Relaxed structures: Mn13Fe3

Biaxial strain was applied to Mn13Fe3 in the (100) plane. Positive strain is tensile. The atoms and the rest of the lattice relaxed, so that the only stress is the imposed one.

Mn13Fe3 (Amm2), spin-polarized, relaxed in r2SCAN (doubtful):
{"group": "Amm2", "cell": {"a": 7.729, "b": 7.799, "c": 7.781}, "sites": [["Fe", "2b", 0.5, 0, 0.5085], ["Fe", "4c", 0.2521, 0, 0.7559], ["Mn", "2a", 0, 0, 0.5132], ["Mn", "2a", 0, 0, 0.999], ["Mn", "2b", 0.5, 0, 0.0023], ["Mn", "4c", 0.2564, 0, 0.2607], ["Mn", "4d", 0, 0.2431, 0.7581], ["Mn", "4e", 0.5, 0.244, 0.7573], ["Mn", "8f", 0.2535, 0.2471, 0.5065]]}

Mn13Fe3 (Amm2), -2.4% biaxial strain in the (100) plane, spin-polarized, relaxed in PBEsol (doubtful):
{"group": "Amm2", "cell": {"a": 7.192, "b": 6.705, "c": 6.839}, "sites": [["Fe", "2b", 0.5, 0, 0.5116], ["Fe", "4c", 0.2519, 0, 0.7546], ["Mn", "2a", 0, 0, 0.0004], ["Mn", "2a", 0, 0, 0.5141], ["Mn", "2b", 0.5, 0, 0.0012], ["Mn", "4c", 0.2531, 0, 0.26], ["Mn", "4d", 0, 0.2461, 0.257], ["Mn", "4e", 0.5, 0.2481, 0.2567], ["Mn", "8f", 0.2516, 0.2487, 0.0072]]}

Mn13Fe3 (Amm2), -2.4% biaxial strain in the (100) plane, spin-polarized, relaxed in r2SCAN (doubtful):
{"group": "Amm2", "cell": {"a": 8.323, "b": 7.411, "c": 7.261}, "sites": [["Fe", "2b", 0.5, 0, 0.4849], ["Fe", "4c", 0.2595, 0, 0.2471], ["Mn", "2a", 0, 0, 0.4886], ["Mn", "2a", 0, 0, 0.9994], ["Mn", "2b", 0.5, 0, 0.9974], ["Mn", "4c", 0.253, 0, 0.7395], ["Mn", "4d", 0, 0.2474, 0.2434], ["Mn", "4e", 0.5, 0.2492, 0.2419], ["Mn", "8f", 0.2536, 0.2499, 0.4932]]}

Mn13Fe3 (Amm2), -1.2% biaxial strain in the (100) plane, spin-polarized, relaxed in PBEsol (doubtful):
{"group": "Amm2", "cell": {"a": 7.095, "b": 6.788, "c": 6.923}, "sites": [["Fe", "2b", 0.5, 0, 0.5113], ["Fe", "4c", 0.2519, 0, 0.7548], ["Mn", "2a", 0, 0, 0.0011], ["Mn", "2a", 0, 0, 0.5134], ["Mn", "2b", 0.5, 0, 0.0016], ["Mn", "4c", 0.253, 0, 0.2598], ["Mn", "4d", 0, 0.247, 0.257], ["Mn", "4e", 0.5, 0.2486, 0.2567], ["Mn", "8f", 0.2516, 0.2489, 0.0073]]}

Mn13Fe3 (Amm2), -1.2% biaxial strain in the (100) plane, spin-polarized, relaxed in r2SCAN (doubtful):
{"group": "Amm2", "cell": {"a": 8.216, "b": 7.502, "c": 7.35}, "sites": [["Fe", "2b", 0.5, 0, 0.5118], ["Fe", "4c", 0.2553, 0, 0.7543], ["Mn", "2a", 0, 0, 0.0003], ["Mn", "2a", 0, 0, 0.5118], ["Mn", "2b", 0.5, 0, 0.003], ["Mn", "4c", 0.2543, 0, 0.2604], ["Mn", "4d", 0, 0.2461, 0.7571], ["Mn", "4e", 0.5, 0.2472, 0.7576], ["Mn", "8f", 0.253, 0.2488, 0.5068]]}

Mn13Fe3 (Amm2), +1.2% biaxial strain in the (100) plane, spin-polarized, relaxed in PBEsol (doubtful):
{"group": "Amm2", "cell": {"a": 6.918, "b": 6.953, "c": 7.091}, "sites": [["Fe", "2b", 0.5, 0, 0.5116], ["Fe", "4c", 0.2521, 0, 0.7547], ["Mn", "2a", 0, 0, 0.0011], ["Mn", "2a", 0, 0, 0.5133], ["Mn", "2b", 0.5, 0, 0.0017], ["Mn", "4c", 0.2532, 0, 0.2598], ["Mn", "4d", 0, 0.2476, 0.2569], ["Mn", "4e", 0.5, 0.2491, 0.2567], ["Mn", "8f", 0.2516, 0.2492, 0.0072]]}

Mn13Fe3 (Amm2), +1.2% biaxial strain in the (100) plane, spin-polarized, relaxed in r2SCAN (doubtful):
{"group": "Amm2", "cell": {"a": 7.985, "b": 7.684, "c": 7.529}, "sites": [["Fe", "2b", 0.5, 0, 0.51], ["Fe", "4c", 0.2529, 0, 0.755], ["Mn", "2a", 0, 0, 0.5125], ["Mn", "2a", 0, 0, 0.9999], ["Mn", "2b", 0.5, 0, 0.0025], ["Mn", "4c", 0.2557, 0, 0.2605], ["Mn", "4d", 0, 0.2448, 0.7577], ["Mn", "4e", 0.5, 0.2456, 0.7572], ["Mn", "8f", 0.2529, 0.2479, 0.5068]]}

Mn13Fe3 (Amm2), +2.4% biaxial strain in the (100) plane, spin-polarized, relaxed in PBEsol (doubtful):
{"group": "Amm2", "cell": {"a": 6.829, "b": 7.035, "c": 7.175}, "sites": [["Fe", "2b", 0.5, 0, 0.5119], ["Fe", "4c", 0.2522, 0, 0.7546], ["Mn", "2a", 0, 0, 0.0013], ["Mn", "2a", 0, 0, 0.5133], ["Mn", "2b", 0.5, 0, 0.0015], ["Mn", "4c", 0.2531, 0, 0.2598], ["Mn", "4d", 0, 0.2479, 0.2569], ["Mn", "4e", 0.5, 0.2492, 0.2567], ["Mn", "8f", 0.2515, 0.2493, 0.0072]]}

Mn13Fe3 (Amm2), +2.4% biaxial strain in the (100) plane, spin-polarized, relaxed in r2SCAN (doubtful):
{"group": "Amm2", "cell": {"a": 7.864, "b": 7.775, "c": 7.618}, "sites": [["Fe", "2b", 0.5, 0, 0.51], ["Fe", "4c", 0.2528, 0, 0.755], ["Mn", "2a", 0, 0, 0.5128], ["Mn", "2a", 0, 0, 0.9994], ["Mn", "2b", 0.5, 0, 0.0025], ["Mn", "4c", 0.256, 0, 0.2606], ["Mn", "4d", 0, 0.2441, 0.7578], ["Mn", "4e", 0.5, 0.2451, 0.7572], ["Mn", "8f", 0.253, 0.2476, 0.5068]]}

Mn13Fe3 (Amm2), +2.4% biaxial strain in the (100) plane, other dimensions held, spin-polarized, relaxed in PBEsol (doubtful):
{"group": "Amm2", "cell": {"a": 7.007, "b": 7.035, "c": 7.175}, "sites": [["Fe", "2b", 0.5, 0, 0.5125], ["Fe", "4c", 0.2528, 0, 0.7543], ["Mn", "2a", 0, 0, 0.0005], ["Mn", "2a", 0, 0, 0.5142], ["Mn", "2b", 0.5, 0, 0.0007], ["Mn", "4c", 0.2537, 0, 0.2601], ["Mn", "4d", 0, 0.2474, 0.257], ["Mn", "4e", 0.5, 0.2489, 0.2567], ["Mn", "8f", 0.2521, 0.2491, 0.0072]]}

Mn13Fe3 (Amm2), +2.4% biaxial strain in the (100) plane, other dimensions held, spin-polarized, relaxed in r2SCAN (doubtful):
{"group": "Amm2", "cell": {"a": 7.429, "b": 7.775, "c": 7.618}, "sites": [["Fe", "2b", 0.5, 0, 0.5075], ["Fe", "4c", 0.2513, 0, 0.7563], ["Mn", "2a", 0, 0, 0.5123], ["Mn", "2a", 0, 0, 0.9996], ["Mn", "2b", 0.5, 0, 0.0039], ["Mn", "4c", 0.2555, 0, 0.26], ["Mn", "4d", 0, 0.2437, 0.7584], ["Mn", "4e", 0.5, 0.2453, 0.7567], ["Mn", "8f", 0.2531, 0.2474, 0.5067]]}
